Computed properties of RbKS3 (Cmc21)

The starting structure is that of K2S3 (Cmc2_1), with half of the K replaced by Rb in one ordered arrangement.

How was it computed?
VASP relaxed the cell in PBEsol, with PBE PAW potentials (S, K_sv, Rb_sv), a 450 eV cutoff, Gaussian smearing of 0.02 eV. That geometry also served for G0W0@PBE (VASP).

Computing times, on virtual CPUs of a shared Intel Xeon server
Method | k-points | One run
PBEsol (VASP) | 4×4×4 | not given
revTPSS (VASP) | 4×4×4 | not given
HSE06@PBE (GPAW) | 3×3×2 | 2.1 min on 2 CPUs
G0W0@PBE (VASP) | 2×2×2 | not given
One run is the wall time to compute the 10-atom cell from scratch, at fixed geometry with those k-points, plus any analysis of its bands, orbitals and charges, which differs between methods.

The G0W0@PBE k-mesh misses a band edge, which was reached by a step of 0.08 eV along the PBEsol bands. The formation energy's elemental references include the S8 molecule.

Where are the atoms?
The crystal is orthorhombic (Cmc21). Its primitive cell in JSON:
{"lattice_angstrom": [[3.6824, -5.0028, 0.0], [3.6824, 5.0028, 0.0], [0.0, 0.0, 7.476]], "species": ["S", "S", "S", "S", "S", "S", "K", "K", "Rb", "Rb"], "fractional": [[0.0602, 0.3905, 0.4988], [0.9398, 0.6095, 0.9988], [0.6095, 0.9398, 0.4988], [0.3905, 0.0602, 0.9988], [0.2065, 0.7935, 0.1591], [0.7935, 0.2065, 0.6591], [0.1022, 0.8978, 0.6153], [0.8978, 0.1022, 0.1153], [0.5698, 0.4302, 0.3374], [0.4302, 0.5698, 0.8374]]}

What does the calculation predict?
Method | Band gap (eV) | Formation energy (eV/atom) | Volume per atom (Å³) | Mean static permittivity
PBEsol | 1.31 | −0.836 | 27.54 | 7.4
G0W0@PBE | 3.05 | n/a | n/a | n/a

In PBEsol the gap is indirect; the valence edge is mainly S p; the conduction edge is mainly S p and S s. Local-orbital optB88-vdW in the program SIESTA disagrees on the formation energy, giving −1.160 eV/atom.

What is known of its stability?
At 0 K, PBEsol finds no imaginary vibration at the zone centre.